Relaxed structures: Ru2B3

In Ru2B3, every Ru atom was replaced by Mn or Co. Each began in the structure of Ru2B3, and the atoms and the lattice relaxed within its symmetry.

Ru2B3 (P63/mmc), relaxed in r2SCAN (our DFT code):
{"group": "P6_3/mmc", "cell": {"a": 2.909, "c": 12.76}, "sites": [["B", "2c", "1/3", "2/3", 0.25], ["B", "4f", "1/3", "2/3", 0.0308], ["Ru", "4f", "1/3", "2/3", 0.6399]]}

Ru2B3 (P63/mmc), relaxed in WC (Quantum ESPRESSO):
{"group": "P6_3/mmc", "cell": {"a": 2.897, "c": 12.749}, "sites": [["B", "2c", "1/3", "2/3", 0.25], ["B", "4f", "1/3", "2/3", 0.0307], ["Ru", "4f", "1/3", "2/3", 0.64]]}

Ru2B3 (P63/mmc), relaxed in HSE06 (our DFT code):
{"group": "P6_3/mmc", "cell": {"a": 2.89, "c": 12.697}, "sites": [["B", "2c", "1/3", "2/3", 0.25], ["B", "4f", "1/3", "2/3", 0.0317], ["Ru", "4f", "1/3", "2/3", 0.6398]]}

Ru2B3 (P63/mmc), relaxed in HISS (our DFT code):
{"group": "P6_3/mmc", "cell": {"a": 2.877, "c": 12.659}, "sites": [["B", "2c", "1/3", "2/3", 0.25], ["B", "4f", "1/3", "2/3", 0.0319], ["Ru", "4f", "1/3", "2/3", 0.6398]]}

Mn2B3 (P63/mmc), relaxed in PBEsol (GPAW):
{"group": "P6_3/mmc", "cell": {"a": 2.708, "c": 12.398}, "sites": [["B", "2c", "1/3", "2/3", 0.25], ["B", "4f", "1/3", "2/3", 0.0303], ["Mn", "4f", "1/3", "2/3", 0.6396]]}

Mn2B3 (P63/mmc), relaxed in HSE06 (our DFT code):
{"group": "P6_3/mmc", "cell": {"a": 2.676, "c": 12.427}, "sites": [["B", "2c", "1/3", "2/3", 0.25], ["B", "4f", "1/3", "2/3", 0.0325], ["Mn", "4f", "1/3", "2/3", 0.6385]]}

Mn2B3 (P63/mmc), relaxed in HISS (our DFT code):
{"group": "P6_3/mmc", "cell": {"a": 2.656, "c": 12.385}, "sites": [["B", "2c", "1/3", "2/3", 0.25], ["B", "4f", "1/3", "2/3", 0.0335], ["Mn", "4f", "1/3", "2/3", 0.6384]]}

Co2B3 (P63/mmc), relaxed in PBEsol (GPAW):
{"group": "P6_3/mmc", "cell": {"a": 2.839, "c": 11.315}, "sites": [["B", "2c", "1/3", "2/3", 0.25], ["B", "4f", "1/3", "2/3", 0.036], ["Co", "4f", "1/3", "2/3", 0.642]]}

Co2B3 (P63/mmc), relaxed in WC (Quantum ESPRESSO):
{"group": "P6_3/mmc", "cell": {"a": 2.836, "c": 11.276}, "sites": [["B", "2c", "1/3", "2/3", 0.25], ["B", "4f", "1/3", "2/3", 0.036], ["Co", "4f", "1/3", "2/3", 0.642]]}

Co2B3 (P63/mmc), relaxed in HSE06 (our DFT code):
{"group": "P6_3/mmc", "cell": {"a": 2.82, "c": 11.263}, "sites": [["B", "2c", "1/3", "2/3", 0.25], ["B", "4f", "1/3", "2/3", 0.0373], ["Co", "4f", "1/3", "2/3", 0.6413]]}

Co2B3 (P63/mmc), relaxed in HISS (our DFT code):
{"group": "P6_3/mmc", "cell": {"a": 2.8, "c": 11.22}, "sites": [["B", "2c", "1/3", "2/3", 0.25], ["B", "4f", "1/3", "2/3", 0.0378], ["Co", "4f", "1/3", "2/3", 0.6411]]}

Co2B3 (P63/mmc), held on the lattice of Ru2B3, relaxed in r2SCAN (our DFT code):
{"group": "P6_3/mmc", "cell": {"a": 2.909, "c": 12.761}, "sites": [["B", "2c", "1/3", "2/3", 0.25], ["B", "4f", "1/3", "2/3", 0.0306], ["Co", "4f", "1/3", "2/3", 0.6387]]}

Co2B3 (P63/mmc), held on the lattice of Ru2B3, relaxed in PBEsol (GPAW):
{"group": "P6_3/mmc", "cell": {"a": 2.894, "c": 12.742}, "sites": [["B", "2c", "1/3", "2/3", 0.25], ["B", "4f", "1/3", "2/3", 0.0315], ["Co", "4f", "1/3", "2/3", 0.6389]]}

Co2B3 (P63/mmc), held on the lattice of Ru2B3, relaxed in HSE06 (our DFT code):
{"group": "P6_3/mmc", "cell": {"a": 2.89, "c": 12.697}, "sites": [["B", "2c", "1/3", "2/3", 0.25], ["B", "4f", "1/3", "2/3", 0.0333], ["Co", "4f", "1/3", "2/3", 0.6373]]}

Co2B3 (P63/mmc), held on the lattice of Ru2B3, relaxed in HISS (our DFT code):
{"group": "P6_3/mmc", "cell": {"a": 2.877, "c": 12.658}, "sites": [["B", "2c", "1/3", "2/3", 0.25], ["B", "4f", "1/3", "2/3", 0.034], ["Co", "4f", "1/3", "2/3", 0.6368]]}
